Relaxed structures: Y2PtIn

The outermost plane of In on both faces of a (110) film of Y2PtIn was replaced by Al, Ga or Cd. The film has 16 atoms in its cell. They relaxed, at the in-plane lattice that an earlier step gave it.

A (110) film of Y2PtIn, about 10 Å thick (on the ordered crystal's own axes), relaxed in PBEsol:
16
Lattice="7.6411 0 0 0 4.92 0 0 0 20.4791" pbc="T T F"
Y 1.671 2.46 6.481
Y 5.97 2.46 6.481
In 3.821 0 6.604
Pt 0 0 6.816
Pt 0 2.46 8.823
In 3.821 2.46 8.909
Y 1.673 0 9.038
Y 5.968 0 9.038
Y 1.673 2.46 11.441
Y 5.968 2.46 11.441
In 3.821 0 11.57
Pt 0 0 11.657
Pt 0 2.46 13.663
In 3.821 2.46 13.876
Y 1.671 0 13.999
Y 5.97 0 13.999

A (110) film of Y2PtIn, about 10 Å thick (on the ordered crystal's own axes), relaxed in r2SCAN:
16
Lattice="7.6411 0 0 0 4.92 0 0 0 20.4791" pbc="T T F"
Y 1.677 2.46 6.396
Y 5.964 2.46 6.396
In 3.821 0 6.525
Pt 0 0 6.753
Pt 0 2.46 8.791
In 3.821 2.46 8.877
Y 1.672 0 9.012
Y 5.969 0 9.012
Y 1.672 2.46 11.467
Y 5.969 2.46 11.467
In 3.821 0 11.603
Pt 0 0 11.688
Pt 0 2.46 13.726
In 3.821 2.46 13.954
Y 1.677 0 14.083
Y 5.964 0 14.083

A (110) film of Y2PtIn, about 10 Å thick (on the ordered crystal's own axes), with Al for the outermost In, relaxed in PBEsol:
16
Lattice="7.6411 0 0 0 4.92 0 0 0 20.5174" pbc="T T F"
Y 1.692 2.46 6.508
Y 5.949 2.46 6.508
Pt 0 0 6.839
Al 3.821 0 6.775
Pt 0 2.46 8.834
In 3.821 2.46 8.9
Y 1.678 0 9.055
Y 5.964 0 9.055
Y 1.678 2.46 11.463
Y 5.964 2.46 11.463
In 3.821 0 11.617
Pt 0 0 11.683
Pt 0 2.46 13.678
Al 3.821 2.46 13.742
Y 1.692 0 14.01
Y 5.949 0 14.01

A (110) film of Y2PtIn, about 10 Å thick (on the ordered crystal's own axes), with Al for the outermost In, relaxed in r2SCAN:
16
Lattice="7.6411 0 0 0 4.92 0 0 0 20.5174" pbc="T T F"
Y 1.697 2.46 6.426
Y 5.944 2.46 6.426
Al 3.821 0 6.711
Pt 0 0 6.775
Pt 0 2.46 8.806
In 3.821 2.46 8.859
Y 1.677 0 9.028
Y 5.964 0 9.028
Y 1.677 2.46 11.489
Y 5.964 2.46 11.489
Pt 0 0 11.711
In 3.821 0 11.658
Pt 0 2.46 13.742
Al 3.821 2.46 13.807
Y 1.697 0 14.091
Y 5.944 0 14.091

A (110) film of Y2PtIn, about 10 Å thick (on the ordered crystal's own axes), with Ga for the outermost In, relaxed in PBEsol:
16
Lattice="7.6411 0 0 0 4.92 0 0 0 20.5174" pbc="T T F"
Y 1.714 2.46 6.522
Y 5.927 2.46 6.522
Pt 0 0 6.835
Ga 3.821 0 6.819
Pt 0 2.46 8.819
In 3.821 2.46 8.949
Y 1.681 0 9.041
Y 5.96 0 9.041
Y 1.681 2.46 11.477
Y 5.96 2.46 11.477
In 3.821 0 11.568
Pt 0 0 11.698
Pt 0 2.46 13.682
Ga 3.821 2.46 13.698
Y 1.714 0 13.995
Y 5.927 0 13.995

A (110) film of Y2PtIn, about 10 Å thick (on the ordered crystal's own axes), with Ga for the outermost In, relaxed in r2SCAN:
16
Lattice="7.6411 0 0 0 4.92 0 0 0 20.5174" pbc="T T F"
Y 1.721 2.46 6.44
Y 5.92 2.46 6.44
Pt 0 0 6.769
Ga 3.821 0 6.757
Pt 0 2.46 8.784
In 3.821 2.46 8.915
Y 1.679 0 9.013
Y 5.963 0 9.013
Y 1.679 2.46 11.504
Y 5.963 2.46 11.504
In 3.821 0 11.602
Pt 0 0 11.733
Pt 0 2.46 13.749
Ga 3.821 2.46 13.76
Y 1.721 0 14.078
Y 5.92 0 14.078

A (110) film of Y2PtIn, about 10 Å thick (on the ordered crystal's own axes), with Cd for the outermost In, relaxed in PBEsol:
16
Lattice="7.6411 0 0 0 4.92 0 0 0 20.5174" pbc="T T F"
Y 1.679 2.46 6.481
Y 5.962 2.46 6.481
Cd 3.821 0 6.727
Pt 0 0 6.802
Pt 0 2.46 8.785
In 3.821 2.46 8.914
Y 1.671 0 9.049
Y 5.97 0 9.049
Y 1.671 2.46 11.468
Y 5.97 2.46 11.468
In 3.821 0 11.603
Pt 0 0 11.732
Pt 0 2.46 13.715
Cd 3.821 2.46 13.791
Y 1.679 0 14.036
Y 5.962 0 14.036

A (110) film of Y2PtIn, about 10 Å thick (on the ordered crystal's own axes), with Cd for the outermost In, relaxed in r2SCAN:
16
Lattice="7.6411 0 0 0 4.92 0 0 0 20.5174" pbc="T T F"
Y 1.685 2.46 6.39
Y 5.957 2.46 6.39
Cd 3.821 0 6.621
Pt 0 0 6.743
Pt 0 2.46 8.756
In 3.821 2.46 8.849
Y 1.675 0 9.021
Y 5.966 0 9.021
Y 1.675 2.46 11.496
Y 5.966 2.46 11.496
In 3.821 0 11.668
Pt 0 0 11.761
Pt 0 2.46 13.774
Cd 3.821 2.46 13.896
Y 1.685 0 14.128
Y 5.957 0 14.128
